K2AgF4 (I4/mmm)

The starting structure is that of Cs2AgF4 (I4/mmm), with Cs replaced by K.

How was it computed?
The geometry is from r2SCAN (VASP, 520 eV cutoff) under symmetry constraints. Values from PBEsol (GPAW) and the machine-learned potential PET-MAD-S 1.6 follow a separate relaxation.

Computing times, on virtual CPUs of a shared server
Method | k-points | One run
r2SCAN (VASP) | 9×9×9 | not given
r2SCAN (GPAW) | 9×9×9 | 7.8 min on 8 CPUs
PBEsol (GPAW) | 9×9×9 | 2.8 min on 6 CPUs
MS2 (VASP) | 9×9×9 | not given
PET-MAD-S 1.6 | n/a | under 1 s on 1 CPU
One run is the wall time to compute the 7-atom cell from scratch, at fixed geometry with those k-points, plus any analysis of its bands, orbitals and charges, which differs between methods.

A machine-learned potential finds that this structure, once disturbed, distorts and gains at least 8 meV per atom. The density of states is a broadened average over interpolated bands, and can be 20% or more from the value at the Fermi level itself.

Where are the atoms?
The crystal is tetragonal (I4/mmm). Its primitive cell in POSCAR format:
K2AgF4
1.0
1.2541 -2.7375 -3.0111
-1.2541 2.7375 -3.0111
7.3664 0.0628 0
F K Ag
4 2 1
Direct
0.5 0 0
0 0.5 0
0.8337 0.1663 0.3325
0.1663 0.8337 0.6675
0.3555 0.6445 0.2889
0.6445 0.3555 0.7111
0 0 0

What does the calculation predict?
Property | Method and value
Formation energy (eV/atom) | r2SCAN gives −2.291, PBEsol gives −2.059, PET-MAD-S 1.6 gives −2.300
Volume per atom (Å³) | r2SCAN gives 17.42, PBEsol gives 17.42, PET-MAD-S 1.6 gives 17.50
Bulk modulus (GPa) | PET-MAD-S 1.6 gives 45
Density of states at E_F (states/eV per atom) | r2SCAN gives 0.36, PBEsol gives 0.40

It has no band gap in r2SCAN, and the states at the Fermi level are mainly Ag d and F p.

What is known of its stability?
At 0 K, PET-MAD-S 1.6 finds it unstable, with imaginary vibration in a supercell of 28 atoms (down to 46i cm⁻¹).